Monoclinic Sr2Bi2O2S3 from first principles

The starting structure is a calculated one, made by putting other elements into a structure from the Materials Project or the Crystallography Open Database and relaxing it with the learned potential PET-OMat.

Structure relaxed by r2SCAN in the program VASP. Also run on that structure: the hybrid HSE06 (VASP). Relaxed separately: PBEsol (VASP).

Computing times, on virtual CPUs of a shared Intel Xeon server
Method | k-points | One run
r2SCAN (VASP) | 7×7×7 | not given
r2SCAN (GPAW) | 7×7×7 | 25 min on 8 CPUs
PBEsol (VASP) | 7×7×7 | not given
mBJ (VASP) | 7×7×7 | not given
HSE06 (VASP) | 4×4×4 | not given
One run is the wall time to compute the 9-atom cell from scratch, at fixed geometry with those k-points, plus any analysis of its bands, orbitals and charges, which differs between methods.

Spin-orbit coupling is left out of the properties listed below, though the crystal holds Bi. The formation energy's elemental references include the S8 molecule.

Property | r2SCAN | HSE06 | PBEsol
Band gap (eV) | 1.79 | 2.10 | 1.36
Formation energy (eV/atom) | −1.727 | n/a | −1.594
Volume per atom (Å³) | 22.91 | n/a | 22.21
Harmonic-mean electron mass (m_e) | 0.418 | n/a | 0.400

In r2SCAN the gap is indirect; the valence edge is mainly S p.

At 0 K, the machine-learned potential MACE-MPA-0 finds no imaginary vibration in a supercell of 36 atoms.

The crystal is monoclinic (C2/m). Its primitive cell in JSON:
{"lattice_angstrom": [[0.0, -3.9838, 0.0], [-6.5756, 1.9919, -0.0295], [-1.181, 1.9919, -7.8782]], "species": ["O", "O", "S", "S", "S", "Sr", "Sr", "Bi", "Bi"], "fractional": [[0.687, 0.0251, 0.349], [0.313, 0.9749, 0.651], [0.0, 0.0, 0.0], [0.6296, 0.545, 0.7143], [0.3704, 0.455, 0.2857], [0.9022, 0.1954, 0.609], [0.0978, 0.8046, 0.391], [0.6919, 0.2486, 0.1352], [0.3081, 0.7514, 0.8648]]}